Eu3Ru3GaAl8 (P4/mmm)

The starting structure is that of TmRuGa3 (Pm-3m), with Tm replaced by Eu, and the Ga on one of its sites replaced by Al.

VASP relaxed the atoms and the lattice in PBE+U, with PBE PAW potentials (Al, Ga_d, Ru_pv, Eu), a 520 eV cutoff, Gaussian smearing of 0.1 eV, U = 6 eV on Eu f and 4×4×4 k-points along the computed cell's own vectors. The spins are collinear and spin–orbit coupling is left out, so no moment has an orbital part. An atom's moment is the part within a sphere round it, so the atoms' moments needn't add up to the cell's. In a test, a search of spin orders like the one below ended with antiparallel spins for three in four known antiferromagnets, and with parallel ones for seven in eight ferromagnets.

Computing times, on virtual CPUs of a shared Intel Xeon server
Method | k-points | Work | Runs | Total CPU time
PBE+U (VASP) | 4×4×4 | 1 cell of 15 atoms, relaxed | 6 | 7.9 h
A total includes any relaxation, mostly from another method's geometry, and further runs for band edges, spin states, other properties or references, whose cells and meshes can differ.

The relaxed crystal lies within 0.1 Å of the higher symmetry Pm-3m. In a test of crystals so near a higher symmetry, about one in twenty had stopped over 1 meV per atom short of its minimum. The PBE+U formation energy is against the pure elements, each relaxed by the same method, and has no fitted corrections. In a test on known compounds, such values lay typically 0.05 eV per atom from measured enthalpies, and over 0.18 in one case of ten. It doesn't show whether the crystal is stable against other compounds.

The crystal is tetragonal, P4/mmm (No. 123), with a = 6.576 Å, c = 6.554 Å. These and the sites are of the conventional cell, and the computed one has 15 atoms.

Element | Site | Position | Spin moment in PBE+U (μB)
Al | 8r | 0.2045, 0.2045, 0.2047 | 0.00
Ga | 1d | 1/2, 1/2, 1/2 | 0.00
Ru | 2f | 0, 1/2, 0 | −0.03
Ru | 1b | 0, 0, 1/2 | −0.02
Eu | 2e | 0, 1/2, 1/2 | 6.67
Eu | 1c | 1/2, 1/2, 0 | −6.67

Property | Method and value
Net spin moment of the 15-atom cell | PBE+U gives 7.06 μB
Formation energy | PBE+U gives −0.347 eV/atom
Volume | PBE+U gives 18.89 Å³ per atom

In PBE+U the state given has antiparallel spins that don't cancel, and no gap or one of under 0.1 eV. Its spins started with sizes of 7 μB on Eu. The crystal was first relaxed from a start with parallel spins, and one other pattern of signs was then tried at that geometry. That lay 13 meV per atom of Eu below the first state, so it was relaxed in its turn and is the one given. The first had parallel spins, with a net moment of 21.07 μB for this cell. An order that wasn't tried may lie lower. The relaxation kept the symmetry of the atoms and their starting spins. Any distortions of under 0.02 Å were then averaged out. The crystal started in the space group Pm-3m and ended in P4/mmm. That change may belong to this one state at 0 K, and need not be seen in a sample.